Relaxed structures: Bi2Te3

The amount of Zn in a sheet of Bi2Te3 was varied, by putting it in place of one Bi atom in cells of 35, 20 and 10 atoms. In each cell the atoms and the in-plane lattice relaxed.

A sheet of Bi2Te3, relaxed in TPSS (VASP):
5
Lattice="4.4038 0 0 -2.2019 3.8138 0 0 0 20.5522" pbc="T T F"
Te 2.202 1.271 6.488
Bi 0 2.543 8.215
Te 0 0 10.276
Bi 2.202 1.271 12.338
Te 0 2.543 14.064

Zn substituting for Bi in a sheet of Bi2Te3, 7.14% Zn, relaxed in r2SCAN (VASP):
35
Lattice="10.9613 3.7971 0 -8.769 7.5942 0 0 0 20.5522" pbc="T T F"
Te 2.192 1.266 6.438
Te 8.769 5.048 6.467
Te -4.372 5.07 6.467
Te -0.016 5.074 6.492
Te 4.372 5.07 6.467
Te 2.191 8.84 6.492
Te -2.174 8.868 6.492
Bi 4.404 2.523 8.146
Bi -0.003 2.553 8.146
Bi -6.594 6.316 8.146
Bi 6.577 6.329 8.175
Bi 2.167 6.217 8.261
Bi -2.276 6.406 8.261
Bi 0.109 10.159 8.261
Te 0.058 0.03 10.239
Te 2.189 3.732 10.239
Te -2.19 3.793 10.239
Te 6.572 3.797 10.239
Te -4.44 7.629 10.239
Te 4.387 7.598 10.239
Te 0 7.594 10.262
Bi 0.056 5.027 12.29
Bi 8.793 5.04 12.276
Bi -4.376 5.095 12.276
Bi 4.352 5.054 12.276
Bi -2.251 8.829 12.29
Bi 2.195 8.926 12.29
Zn 2.192 1.266 13.485
Te -0.018 2.527 14.041
Te 4.39 2.549 14.041
Te -6.564 6.315 14.041
Te -2.174 6.313 13.998
Te 6.577 6.329 13.958
Te 2.196 6.352 13.998
Te -0.022 10.117 13.998

Zn substituting for Bi in a sheet of Bi2Te3, 7.14% Zn, relaxed in PBEsol (VASP):
35
Lattice="10.8089 3.7443 0 -8.6471 7.4886 0 0 0 20.5522" pbc="T T F"
Te 2.162 1.248 6.446
Te -4.3 5.009 6.48
Te -0.042 5.022 6.525
Te 4.297 5.005 6.48
Te 8.65 4.963 6.48
Te 2.157 8.685 6.525
Te -2.115 8.758 6.525
Bi -0.002 2.511 8.173
Bi 4.338 2.49 8.173
Bi -6.497 6.231 8.173
Bi 6.485 6.241 8.189
Bi 2.135 6.126 8.299
Bi -2.248 6.321 8.299
Bi 0.113 10.019 8.299
Te -2.158 3.738 10.233
Te 6.478 3.744 10.233
Te 4.327 7.495 10.233
Te 0.107 0.06 10.267
Te 2.161 3.622 10.267
Te 0 7.489 10.27
Te -4.429 7.551 10.267
Bi -4.313 5.026 12.245
Bi 4.289 4.985 12.245
Bi 8.671 4.966 12.245
Bi 0.05 4.956 12.263
Bi -2.219 8.712 12.263
Bi 2.168 8.798 12.263
Zn 2.162 1.248 13.366
Te 6.485 6.241 13.936
Te -0.025 2.489 14.017
Te 4.33 2.522 14.017
Te -6.466 6.222 14.017
Te -2.14 6.225 13.983
Te 2.165 6.267 13.983
Te -0.025 9.974 13.983

Zn substituting for Bi in a sheet of Bi2Te3, 12.5% Zn, spin-polarized, relaxed in r2SCAN (VASP):
20
Lattice="8.7203 0 0 -4.3601 7.552 0 0 0 20.5522" pbc="T T F"
Te 2.18 1.259 6.383
Te 6.54 1.208 6.454
Te 0.044 5.06 6.454
Te 4.316 5.06 6.454
Bi -0.004 2.52 8.111
Bi 4.364 2.52 8.111
Bi -2.18 6.289 8.111
Bi 2.18 6.293 8.422
Te 0.052 0.03 10.213
Te 4.308 0.03 10.213
Te 2.18 3.715 10.213
Te -2.18 3.776 10.201
Bi 6.54 1.243 12.255
Bi 0.013 5.042 12.255
Bi 4.347 5.042 12.255
Zn 2.18 1.259 13.428
Te -0.025 2.532 13.994
Te 4.385 2.532 13.994
Te -2.18 6.265 13.994
Te 2.18 6.293 14.005

Zn substituting for Bi in a sheet of Bi2Te3, 12.5% Zn, spin-polarized, relaxed in PBEsol (VASP) (doubtful):
20
Lattice="8.5952 0 0 -4.2976 7.4436 0 0 0 20.5522" pbc="T T F"
Te 2.149 1.241 6.392
Te 6.446 1.137 6.5
Te 0.09 5.014 6.5
Te 4.208 5.014 6.5
Bi 0.002 2.48 8.136
Bi 4.295 2.48 8.136
Bi -2.149 6.206 8.136
Bi 2.149 6.203 8.506
Te -2.149 3.722 10.192
Te 0.121 0.07 10.261
Te 4.177 0.07 10.261
Te 2.149 3.582 10.261
Bi 6.446 1.225 12.208
Bi 0.014 4.97 12.208
Bi 4.284 4.97 12.208
Zn 2.149 1.241 13.278
Te -0.027 2.497 13.954
Te 4.325 2.497 13.954
Te -2.149 6.171 13.954
Te 2.149 6.203 13.98

Zn substituting for Bi in a sheet of Bi2Te3, 25% Zn, relaxed in r2SCAN (VASP):
10
Lattice="0 7.4513 0 -4.3111 0 0 0 0 20.5522" pbc="T T F"
Te -2.156 1.189 6.313
Te 0 5.063 6.399
Bi 0 2.504 7.979
Bi -2.156 6.225 8.336
Te -2.156 3.655 10.119
Te 0 0.115 10.166
Bi 0 4.979 12.18
Zn -2.156 1.181 13.363
Te 0 2.498 13.919
Te -2.156 6.121 13.988

Zn substituting for Bi in a sheet of Bi2Te3, 25% Zn, relaxed in PBEsol (VASP):
10
Lattice="0 7.3132 0 -4.2555 0 0 0 0 20.5522" pbc="T T F"
Te -2.128 1.125 6.362
Te 0 5.063 6.501
Bi 0 2.473 7.999
Bi -2.128 6.144 8.464
Te -2.128 3.521 10.157
Te 0 0.225 10.294
Bi 0 4.877 12.132
Zn -2.128 1.107 13.09
Te 0 2.397 13.803
Te -2.128 5.978 13.958

Zn substituting for Bi in a sheet of Bi2Te3, 25% Zn, relaxed in TPSS (VASP):
10
Lattice="0 7.4065 0 -4.303 0 0 0 0 20.5522" pbc="T T F"
Te -2.151 1.143 6.297
Te 0 5.105 6.433
Bi 0 2.497 7.944
Bi -2.151 6.208 8.418
Te -2.151 3.576 10.137
Te 0 0.2 10.251
Bi 0 4.943 12.16
Zn -2.151 1.142 13.235
Te 0 2.46 13.885
Te -2.151 6.055 14.001
